Computed properties of InAlTe2 (I4/mcm)

This crystal was modelled from InAlSe2 (C2/c) by replacing Se by Te.

We optimised the atoms and lattice with plane-wave PBEsol in VASP, keeping the symmetry. For comparison we relaxed it with the machine-learned potential PET-OMAD-S, r2SCAN (VASP) and SG4 (VASP).

Computing times, on virtual CPUs of a shared Intel Xeon server
Method | k-points | One run
PBEsol (VASP) | 5×5×6 | 2.3 min on 1 CPU
SG4 (VASP) | 5×5×6 | 3.5 min on 1 CPU
r2SCAN (VASP) | 5×5×6 | 3.7 min on 2 CPUs
PET-OMAD-S | n/a | under 1 s on 1 CPU
One run is the wall time to compute the 8-atom cell from scratch, at fixed geometry with those k-points, plus any analysis of its bands, orbitals and charges, which differs between methods.

Spin-orbit coupling is left out of the properties listed below, though the crystal holds Te. SG4 is a GGA for solids, built on the semiclassical atom's expansion to fourth order. SG4 typically makes a semiconductor's gap 1.2 eV too narrow.

Property | PBEsol | PET-OMAD-S | r2SCAN | SG4
Band gap (eV) | 0.00 | n/a | 0.16 | 0.00
Formation energy (eV/atom) | −0.343 | −0.347 | −0.466 | −0.313
Volume per atom (Å³) | 28.91 | 28.90 | 31.31 | 28.08
Bulk modulus (GPa) | 29 | 26 | n/a | n/a
Shear modulus (GPa) | 19 | 16 | n/a | n/a
Debye temperature from elasticity (K) | 195 | 182 | n/a | n/a
Highest TO phonon at Γ (cm⁻¹) | 330 | 325 | 342 | n/a

It has no band gap in PBEsol.

At 0 K, PBEsol finds it unstable, with imaginary vibration at the zone centre (down to 35i cm⁻¹).

data_InAlTe2
_symmetry_space_group_name_H-M 'I4/mcm'
_symmetry_Int_Tables_number 140
_cell_length_a 8.324
_cell_length_b 8.324
_cell_length_c 6.676
_cell_angle_alpha 90
_cell_angle_beta 90
_cell_angle_gamma 90
loop_
_atom_site_label
_atom_site_fract_x
_atom_site_fract_y
_atom_site_fract_z
Al1 0 0.5 0.25
Te1 0.1748 0.3252 0
In1 0 0 0.25

Al has 4 Te at 2.65 Å.